Relaxed structures: Cr2C

Films of Cr2C with (11-20) faces were cut to different thicknesses. Each has the bulk's composition, and bare surfaces. The in-plane lattice was held at the bulk's, and all atoms relaxed.

Cr2C (R-3m), relaxed in PBEsol:
{"group": "R-3m", "cell": {"a": 2.759, "c": 12.967}, "sites": [["C", "3a", 0, 0, 0], ["Cr", "6c", 0, 0, 0.2485]]}

The (11-20) surface of Cr2C (R-3m), 4.1 Å film, relaxed in PBEsol:
9
Lattice="4.6065 0 0 -1.6528 4.4844 0 0 0 15.7595" pbc="T T F"
C -0.826 2.242 6.363
Cr 0.778 1.366 6.673
Cr 2.176 3.118 6.673
C 0 0 7.88
Cr 3.025 1.117 7.88
Cr -0.071 3.368 7.88
Cr 0.778 1.366 9.087
Cr 2.176 3.118 9.087
C -0.826 2.242 9.396

The (11-20) surface of Cr2C (R-3m), 5.5 Å film, relaxed in PBEsol:
12
Lattice="4.6065 0 0 -1.6528 4.4844 0 0 0 17.1393" pbc="T T F"
C -0.826 2.242 6.428
Cr 0.804 1.367 6.662
Cr 2.15 3.117 6.662
C 0 0 7.782
Cr 3.049 1.078 7.925
Cr -0.095 3.406 7.925
Cr 0.731 1.164 9.214
Cr 2.222 3.32 9.214
C -0.826 2.242 9.357
Cr 2.976 0.875 10.477
Cr -0.022 3.609 10.477
C 0 0 10.711

The (11-20) surface of Cr2C (R-3m), 6.9 Å film, spin-polarized, relaxed in PBEsol:
15
Lattice="4.6065 0 0 -1.6528 4.4844 0 0 0 18.5191" pbc="T T F"
C -0.826 2.242 6.419
Cr 0.766 1.291 6.649
Cr 2.188 3.194 6.649
C 0 0 7.832
Cr 3.024 1.112 7.894
Cr -0.07 3.373 7.894
Cr 0.743 1.147 9.26
C -0.826 2.242 9.26
Cr 2.211 3.337 9.26
Cr 3.024 1.112 10.625
Cr -0.07 3.373 10.625
C 0 0 10.687
Cr 0.766 1.291 11.87
Cr 2.188 3.194 11.87
C -0.826 2.242 12.1
